Relaxed structures: Ru6Al5Ge

In Ru6Al5Ge, every Ge atom was replaced by Si, Sn or Pb. Each began in the structure of Ru6Al5Ge, and the atoms and the lattice relaxed within its symmetry.

Ru6Al5Ge (Cmmm), relaxed in r2SCAN (VASP):
{"group": "Cmmm", "cell": {"a": 4.221, "b": 12.66, "c": 5.962}, "sites": [["Al", "2b", 0, 0.5, 0], ["Al", "4i", 0, 0.1666, 0], ["Al", "4j", 0, 0.1714, 0.5], ["Ge", "2c", 0, 0.5, 0.5], ["Ru", "4k", 0, 0, 0.2558], ["Ru", "8n", 0, 0.3354, 0.2504]]}

Ru6Al5Si (Cmmm), relaxed in r2SCAN (VASP):
{"group": "Cmmm", "cell": {"a": 4.198, "b": 12.595, "c": 5.934}, "sites": [["Al", "2b", 0, 0.5, 0], ["Al", "4i", 0, 0.1667, 0], ["Al", "4j", 0, 0.1708, 0.5], ["Ru", "4k", 0, 0, 0.2593], ["Ru", "8n", 0, 0.3369, 0.2524], ["Si", "2c", 0, 0.5, 0.5]]}

Ru6Al5Sn (Cmmm), relaxed in PBEsol (GPAW):
{"group": "Cmmm", "cell": {"a": 4.268, "b": 12.802, "c": 6.033}, "sites": [["Al", "2b", 0, 0.5, 0], ["Al", "4i", 0, 0.1661, 0], ["Al", "4j", 0, 0.17, 0.5], ["Ru", "4k", 0, 0, 0.2436], ["Ru", "8n", 0, 0.331, 0.2457], ["Sn", "2c", 0, 0.5, 0.5]]}

Ru6Al5Pb (Cmmm), relaxed in PBEsol (GPAW):
{"group": "Cmmm", "cell": {"a": 4.287, "b": 12.874, "c": 6.079}, "sites": [["Al", "2b", 0, 0.5, 0], ["Al", "4i", 0, 0.1661, 0], ["Al", "4j", 0, 0.1716, 0.5], ["Pb", "2c", 0, 0.5, 0.5], ["Ru", "4k", 0, 0, 0.2395], ["Ru", "8n", 0, 0.3299, 0.2436]]}

Ru6Al5Sn (Cmmm), held on the lattice of Ru6Al5Ge, relaxed in r2SCAN (VASP):
{"group": "Cmmm", "cell": {"a": 4.221, "b": 12.66, "c": 5.962}, "sites": [["Al", "2b", 0, 0.5, 0], ["Al", "4i", 0, 0.166, 0], ["Al", "4j", 0, 0.1698, 0.5], ["Ru", "4k", 0, 0, 0.2428], ["Ru", "8n", 0, 0.3307, 0.2455], ["Sn", "2c", 0, 0.5, 0.5]]}

Ru6Al5Sn (Cmmm), held on the lattice of Ru6Al5Ge, relaxed in PBEsol (GPAW):
{"group": "Cmmm", "cell": {"a": 4.216, "b": 12.647, "c": 5.953}, "sites": [["Al", "2b", 0, 0.5, 0], ["Al", "4i", 0, 0.166, 0], ["Al", "4j", 0, 0.1696, 0.5], ["Ru", "4k", 0, 0, 0.2434], ["Ru", "8n", 0, 0.3309, 0.2456], ["Sn", "2c", 0, 0.5, 0.5]]}
